Relaxed structures: Cd2HgZn3Te6

One point defect at a time was put into Cd2HgZn3Te6: Cd vacancy (site 1 of 2); Te vacancy (site 2 of 6); Te vacancy (site 6 of 6). The perfect cell has 24 atoms. Its lattice was held, and the atoms relaxed.

Cd2HgZn3Te6 (Pm), relaxed in r2SCAN (VASP):
{"group": "Pm", "cell": {"a": 7.783, "b": 4.468, "c": 10.957, "beta": 90.2}, "sites": [["Cd", "1a", 0.1733, 0, 0.6586], ["Cd", "1a", 0.8284, 0, 0.3417], ["Hg", "1b", 0.0058, 0.5, 0.9994], ["Te", "1a", 0.1824, 0, 0.4003], ["Te", "1a", 0.5096, 0, 0.7583], ["Te", "1a", 0.8185, 0, 0.0846], ["Te", "1b", 0.3507, 0.5, 0.0832], ["Te", "1b", 0.6473, 0.5, 0.4318], ["Te", "1b", 0.9862, 0.5, 0.7408], ["Zn", "1a", 0.5008, 0, 0.0006], ["Zn", "1b", 0.3386, 0.5, 0.3263], ["Zn", "1b", 0.6584, 0.5, 0.6743]]}

Cd2HgZn3Te6 (Pm), relaxed in PBEsol (VASP):
{"group": "Pm", "cell": {"a": 7.711, "b": 4.433, "c": 10.866, "beta": 90.18}, "sites": [["Cd", "1b", 0.173, 0.5, 0.6581], ["Cd", "1b", 0.8281, 0.5, 0.3416], ["Hg", "1a", 0.0053, 0, 0.9996], ["Te", "1a", 0.3504, 0, 0.0832], ["Te", "1a", 0.6481, 0, 0.4319], ["Te", "1a", 0.9871, 0, 0.7412], ["Te", "1b", 0.1822, 0.5, 0.4003], ["Te", "1b", 0.5093, 0.5, 0.7578], ["Te", "1b", 0.8186, 0.5, 0.0847], ["Zn", "1a", 0.3389, 0, 0.3266], ["Zn", "1a", 0.6589, 0, 0.6748], ["Zn", "1b", 0.5001, 0.5, 0.0001]]}

A neutral Cd vacancy (site 1 of 2) in Cd2HgZn3Te6 (Pm), 24-atom cell, relaxed in r2SCAN (VASP):
23
Lattice="0 -8.9354 0 7.7834 -4.4677 -0.0132 -0.0187 4.4677 10.9571" pbc="T T T"
Zn 3.875 -6.702 0.042
Hg 7.757 -8.931 0.17
Hg 7.757 -4.472 0.17
Te 3.827 -2.234 2.647
Te 3.913 -6.702 2.676
Te 0.03 -4.271 2.944
Te 0.03 -0.197 2.944
Zn 2.618 -8.872 3.506
Zn 2.618 -4.531 3.506
Cd 6.519 -11.169 3.651
Te 2.733 -4.445 6.213
Te 2.733 -0.022 6.213
Te 6.326 -6.702 6.318
Te 6.343 -2.234 6.519
Cd 1.322 -6.702 7.174
Cd 1.216 -2.234 7.186
Zn 5.19 -8.86 7.33
Zn 5.19 -4.543 7.33
Te 5.064 -4.464 10.022
Te 1.359 -2.234 10.047
Te 5.064 -0.004 10.022
Te 1.386 2.234 10.016
Zn 3.874 -6.702 10.946

A neutral Cd vacancy (site 1 of 2) in Cd2HgZn3Te6 (Pm), 24-atom cell, relaxed in PBEsol (VASP):
23
Lattice="0 -8.8668 0 7.711 -4.4334 -0.0123 -0.0174 4.4334 10.8659" pbc="T T T"
Zn 3.868 -11.083 -0.002
Zn 3.843 -6.65 0.059
Hg 7.685 -8.856 0.174
Hg 7.685 -4.444 0.174
Te 3.797 -2.217 2.637
Te 3.925 -6.65 2.679
Te 0.01 -4.202 2.935
Te 0.01 -0.232 2.935
Zn 2.589 -8.796 3.465
Zn 2.589 -4.504 3.465
Cd 6.482 -11.083 3.606
Te 6.264 -6.65 6.207
Te 2.698 -4.405 6.16
Te 2.698 -0.029 6.16
Te 6.281 -2.217 6.453
Cd 1.308 -6.65 7.115
Cd 1.187 -2.217 7.143
Zn 5.14 -8.787 7.262
Zn 5.14 -4.513 7.262
Te 5.023 -4.428 9.937
Te 5.023 -0.006 9.937
Te 1.376 2.217 9.933
Te 1.342 -2.217 9.977

A neutral Te vacancy (site 2 of 6) in Cd2HgZn3Te6 (Pm), 24-atom cell, relaxed in r2SCAN (VASP):
23
Lattice="0 -8.9354 0 7.7834 -4.4677 -0.0132 -0.0187 4.4677 10.9571" pbc="T T T"
Zn 3.834 -6.729 0.011
Zn 3.834 -2.207 0.011
Te 3.762 -6.664 2.706
Te 3.762 -2.271 2.706
Te 0.078 -4.468 2.807
Te 7.753 -4.468 2.825
Zn 2.533 -8.935 3.079
Cd 6.396 -6.786 3.809
Zn 2.544 -4.468 3.791
Cd 6.396 -2.149 3.809
Te 2.436 -4.468 6.394
Te 6.358 -6.618 6.623
Te 6.358 -2.317 6.623
Cd 1.514 -1.437 7.021
Cd 1.514 1.437 7.021
Zn 4.869 -4.468 7.384
Zn 5.756 -8.935 7.627
Te 1.416 -2.218 9.9
Te 1.416 2.218 9.9
Te 5.035 -4.468 10.081
Te 5.047 0 10.138
Hg 0.031 -4.468 10.904
Hg 0.005 0 10.906

A neutral Te vacancy (site 2 of 6) in Cd2HgZn3Te6 (Pm), 24-atom cell, relaxed in PBEsol (VASP):
23
Lattice="0 -8.8668 0 7.711 -4.4334 -0.0123 -0.0174 4.4334 10.8659" pbc="T T T"
Zn 3.802 -6.685 0.016
Zn 3.802 -2.182 0.016
Te 3.72 -6.612 2.692
Te 3.72 -2.254 2.692
Te 0.074 -4.433 2.782
Te 7.657 -4.433 2.78
Zn 2.491 -8.867 3.118
Cd 6.331 -6.731 3.775
Zn 2.526 -4.433 3.763
Cd 6.331 -2.136 3.775
Te 2.397 -4.433 6.358
Te 6.321 -6.556 6.568
Te 6.321 -2.311 6.568
Cd 1.507 -1.437 6.949
Cd 1.507 1.437 6.949
Zn 4.83 -4.433 7.319
Zn 5.701 -8.867 7.562
Te 1.407 -2.2 9.798
Te 1.407 2.2 9.798
Te 5.003 -4.433 9.996
Te 4.994 0 10.061
Hg 0.03 -4.433 10.794
Hg 0.017 0 10.821

A neutral Te vacancy (site 6 of 6) in Cd2HgZn3Te6 (Pm), 24-atom cell, relaxed in r2SCAN (VASP):
23
Lattice="0 -8.9354 0 7.7834 -4.4677 -0.0132 -0.0187 4.4677 10.9571" pbc="T T T"
Hg 0.674 -4.468 0.073
Zn 3.763 -10.725 0.159
Zn 3.763 -7.146 0.159
Te 0.236 0 2.569
Te 3.992 -6.71 2.737
Te 3.992 -2.226 2.737
Te 0.235 -4.468 2.906
Zn 2.64 -8.935 3.561
Zn 2.766 -4.468 3.575
Cd 6.699 -6.583 3.749
Cd 6.699 -2.352 3.749
Te 2.873 -4.468 6.256
Te 2.779 0 6.253
Te 6.536 -6.665 6.617
Te 6.536 -2.27 6.617
Zn 5.297 -8.935 6.901
Cd 1.53 -6.665 7.41
Cd 1.53 -2.271 7.41
Zn 5.204 -4.468 7.467
Hg 4.515 0 9.909
Te 5.376 -4.468 10.118
Te 1.359 -2.52 10.184
Te 1.359 2.52 10.184

A neutral Te vacancy (site 6 of 6) in Cd2HgZn3Te6 (Pm), 24-atom cell, relaxed in PBEsol (VASP):
23
Lattice="0 -8.8668 0 7.711 -4.4334 -0.0123 -0.0174 4.4334 10.8659" pbc="T T T"
Hg 0.566 -4.433 0.064
Zn 3.785 -10.701 0.151
Zn 3.785 -7.033 0.151
Te 0.255 0 2.507
Te 3.995 -6.653 2.727
Te 3.995 -2.214 2.727
Te 0.251 -4.433 2.885
Zn 2.645 -8.867 3.5
Zn 2.767 -4.433 3.548
Cd 6.673 -6.527 3.734
Cd 6.673 -2.34 3.734
Te 2.855 -4.433 6.212
Te 2.733 0 6.189
Te 6.483 -6.623 6.569
Te 6.483 -2.244 6.569
Zn 5.216 -8.867 6.938
Cd 1.518 -6.61 7.358
Zn 5.184 -4.433 7.397
Cd 1.518 -2.257 7.358
Hg 4.144 0 9.711
Te 5.354 -4.433 10.034
Te 1.37 -2.508 10.119
Te 1.37 2.508 10.119
